Relaxed structures: SrSnO3

Biaxial strain was applied to SrSnO3 in the (100) plane. Positive strain is tensile. The atoms and the rest of the lattice relaxed, so that the only stress is the imposed one.

SrSnO3 (Imma), relaxed in HSE06 (VASP):
{"group": "Imma", "cell": {"a": 5.718, "b": 8.05, "c": 5.756}, "sites": [["O", "4e", 0, 0.25, 0.0732], ["O", "8g", 0.25, 0.0401, 0.75], ["Sn", "4a", 0, 0, 0], ["Sr", "4e", 0, 0.25, 0.5077]]}

SrSnO3 (Imma), -2% biaxial strain in the (100) plane, relaxed in HSE06 (VASP):
{"group": "Imma", "cell": {"a": 5.798, "b": 7.89, "c": 5.641}, "sites": [["O", "4e", 0, 0.25, 0.9249], ["O", "8g", 0.25, 0.0403, 0.25], ["Sn", "4a", 0, 0, 0], ["Sr", "4e", 0, 0.25, 0.4908]]}

SrSnO3 (Imma), -2% biaxial strain in the (100) plane, relaxed in PBEsol (VASP):
{"group": "Imma", "cell": {"a": 5.798, "b": 7.894, "c": 5.657}, "sites": [["O", "4e", 0, 0.25, 0.0812], ["O", "8g", 0.25, 0.0444, 0.75], ["Sn", "4a", 0, 0, 0], ["Sr", "4e", 0, 0.25, 0.5107]]}

SrSnO3 (Imma), -2% biaxial strain in the (100) plane, relaxed in r2SCAN (VASP):
{"group": "Imma", "cell": {"a": 5.805, "b": 7.904, "c": 5.659}, "sites": [["O", "4e", 0, 0.25, 0.9252], ["O", "8g", 0.25, 0.0402, 0.25], ["Sn", "4a", 0, 0, 0], ["Sr", "4e", 0, 0.25, 0.4913]]}

SrSnO3 (Imma), -1% biaxial strain in the (100) plane, relaxed in HSE06 (VASP):
{"group": "Imma", "cell": {"a": 5.757, "b": 7.97, "c": 5.699}, "sites": [["O", "4e", 0, 0.25, 0.0741], ["O", "8g", 0.25, 0.0402, 0.75], ["Sn", "4a", 0, 0, 0], ["Sr", "4e", 0, 0.25, 0.5084]]}

SrSnO3 (Imma), -1% biaxial strain in the (100) plane, relaxed in PBEsol (VASP):
{"group": "Imma", "cell": {"a": 5.757, "b": 7.975, "c": 5.715}, "sites": [["O", "4e", 0, 0.25, 0.0805], ["O", "8g", 0.25, 0.0445, 0.75], ["Sn", "4a", 0, 0, 0], ["Sr", "4e", 0, 0.25, 0.51]]}

SrSnO3 (Imma), -1% biaxial strain in the (100) plane, relaxed in r2SCAN (VASP):
{"group": "Imma", "cell": {"a": 5.765, "b": 7.985, "c": 5.716}, "sites": [["O", "4e", 0, 0.25, 0.074], ["O", "8g", 0.25, 0.0402, 0.75], ["Sn", "4a", 0, 0, 0], ["Sr", "4e", 0, 0.25, 0.5079]]}

SrSnO3 (Imma), +1% biaxial strain in the (100) plane, relaxed in HSE06 (VASP):
{"group": "Imma", "cell": {"a": 5.681, "b": 8.131, "c": 5.814}, "sites": [["O", "4e", 0, 0.25, 0.9277], ["O", "8g", 0.25, 0.0399, 0.25], ["Sn", "4a", 0, 0, 0], ["Sr", "4e", 0, 0.25, 0.4928]]}

SrSnO3 (Imma), +1% biaxial strain in the (100) plane, relaxed in PBEsol (VASP):
{"group": "Imma", "cell": {"a": 5.679, "b": 8.136, "c": 5.831}, "sites": [["O", "4e", 0, 0.25, 0.079], ["O", "8g", 0.25, 0.0448, 0.75], ["Sn", "4a", 0, 0, 0], ["Sr", "4e", 0, 0.25, 0.5089]]}

SrSnO3 (Imma), +1% biaxial strain in the (100) plane, relaxed in r2SCAN (VASP):
{"group": "Imma", "cell": {"a": 5.69, "b": 8.146, "c": 5.832}, "sites": [["O", "4e", 0, 0.25, 0.0723], ["O", "8g", 0.25, 0.0401, 0.75], ["Sn", "4a", 0, 0, 0], ["Sr", "4e", 0, 0.25, 0.5068]]}

SrSnO3 (Imma), +2% biaxial strain in the (100) plane, relaxed in HSE06 (VASP):
{"group": "Imma", "cell": {"a": 5.645, "b": 8.212, "c": 5.871}, "sites": [["O", "4e", 0, 0.25, 0.9287], ["O", "8g", 0.25, 0.0398, 0.25], ["Sn", "4a", 0, 0, 0], ["Sr", "4e", 0, 0.25, 0.4931]]}

SrSnO3 (Imma), +2% biaxial strain in the (100) plane, relaxed in PBEsol (VASP):
{"group": "Imma", "cell": {"a": 5.643, "b": 8.217, "c": 5.888}, "sites": [["O", "4e", 0, 0.25, 0.9217], ["O", "8g", 0.25, 0.0449, 0.25], ["Sn", "4a", 0, 0, 0], ["Sr", "4e", 0, 0.25, 0.4913]]}

SrSnO3 (Imma), +2% biaxial strain in the (100) plane, relaxed in r2SCAN (VASP):
{"group": "Imma", "cell": {"a": 5.654, "b": 8.227, "c": 5.89}, "sites": [["O", "4e", 0, 0.25, 0.9284], ["O", "8g", 0.25, 0.04, 0.25], ["Sn", "4a", 0, 0, 0], ["Sr", "4e", 0, 0.25, 0.4936]]}

SrSnO3 (Imma), +2% biaxial strain in the (100) plane, other dimensions held, relaxed in HSE06 (VASP):
{"group": "Imma", "cell": {"a": 5.718, "b": 8.212, "c": 5.871}, "sites": [["O", "4e", 0, 0.25, 0.929], ["O", "8g", 0.25, 0.0394, 0.25], ["Sn", "4a", 0, 0, 0], ["Sr", "4e", 0, 0.25, 0.4925]]}

SrSnO3 (Imma), +2% biaxial strain in the (100) plane, other dimensions held, relaxed in PBEsol (VASP):
{"group": "Imma", "cell": {"a": 5.718, "b": 8.217, "c": 5.888}, "sites": [["O", "4e", 0, 0.25, 0.9219], ["O", "8g", 0.25, 0.0445, 0.25], ["Sn", "4a", 0, 0, 0], ["Sr", "4e", 0, 0.25, 0.4905]]}

SrSnO3 (Imma), +2% biaxial strain in the (100) plane, other dimensions held, relaxed in r2SCAN (VASP):
{"group": "Imma", "cell": {"a": 5.727, "b": 8.227, "c": 5.89}, "sites": [["O", "4e", 0, 0.25, 0.9288], ["O", "8g", 0.25, 0.0396, 0.25], ["Sn", "4a", 0, 0, 0], ["Sr", "4e", 0, 0.25, 0.4929]]}
